Monoclinic TaNi7 from first principles

TaNi7 was built from TaPt7 (C2/m) by replacing Pt by Ni.

r2SCAN: meta-GGA DFT (VASP), gave the structure
PBEsol: plane-wave DFT (VASP), relaxed for itself
PBEsol+SOC: plane-wave DFT (VASP), at the r2SCAN geometry
WC: plane-wave DFT with the Wu-Cohen GGA (GPAW), at the r2SCAN geometry

Computing times, on virtual CPUs of a shared Intel Xeon server
Method | k-points | One run
r2SCAN (VASP) | 10×10×5 | not given
PBEsol (VASP) | 10×10×5 | not given
PBEsol+SOC (VASP) | 10×10×5 | not given
WC (GPAW) | 10×10×5 | 9.3 min on 8 CPUs
PBEsol+DMFT (w2dynamics) | 10×10×10 | not given
One run is the wall time to compute the 8-atom cell from scratch, at fixed geometry with those k-points, plus any analysis of its bands, orbitals and charges, which differs between methods. DMFT's k-points and times are for primitive cells, which can have fewer atoms, and one run covers its bands and all the iterations of its loop.

r2SCAN tends to overstate a metal's moments. Optical values are for the mean permittivity over polarisations, from direct transitions, broadened by 0.1 eV or more, and lack excitons, local fields and phonons. They have a k-mesh of their own (14×14×8), which can leave them a few per cent off. Free electrons have Gaussian fillings of 0.2 eV here, and an assumed damping of 0.1 eV. In tests on known metals, the reflectance of orange or red light was typically 5 points off, but up to 30 in coloured ones such as copper and gold. In tests on known crystals, the index and extinction at 193 nm were typically 0.1 off, and at times 0.6. The density of states is a broadened average over interpolated bands, and can be 20% or more from the value at the Fermi level itself. The spins were started parallel, and another order may lie lower.

The crystal is monoclinic (C2/m). Its primitive cell in extended XYZ format, in Å:
8
Lattice="4.003 -1.7672 0.016 4.003 1.7672 0.016 -3.1866 0 6.3732" pbc="T T T"
Ta 0 0 0
Ni -1.593 0 3.187
Ni -0.782 0 5.513
Ni 5.601 0 0.892
Ni 0.804 0 2.452
Ni 4.015 0 3.953
Ni 1.648 0 4.764
Ni 3.172 0 1.641

Property | Method and value
Formation energy (eV/atom) | r2SCAN gives −0.130, PBEsol gives −0.175
Spin moment per atom (μB) | r2SCAN gives 0.26, PBEsol gives 0.04, PBEsol+SOC gives 0.07, WC gives 0.09
Volume per atom (Å³) | r2SCAN gives 11.29, PBEsol gives 11.13
Reflectance at 589 nm (%) | r2SCAN gives 61.7, PBEsol gives 62.3
Refractive index at 589 nm | r2SCAN gives 3.19, PBEsol gives 3.13
Extinction coefficient at 193 nm | r2SCAN gives 2.11, PBEsol gives 2.06
Density of states at E_F (states/eV per atom) | r2SCAN gives 0.96, PBEsol gives 1.32, PBEsol+SOC gives 1.31, WC gives 1.30

It has no band gap in r2SCAN, and the states at the Fermi level are mainly Ni d. Dynamical mean-field theory (PBEsol+DMFT in w2dynamics; U = 8.5 eV and J = 0.93 eV on Ni d) describes the paramagnet at 600 K. Such results depend on U and J. The paramagnet is a Fermi liquid. It has a mass enhancement of 1.7 and no large unscreened d moment.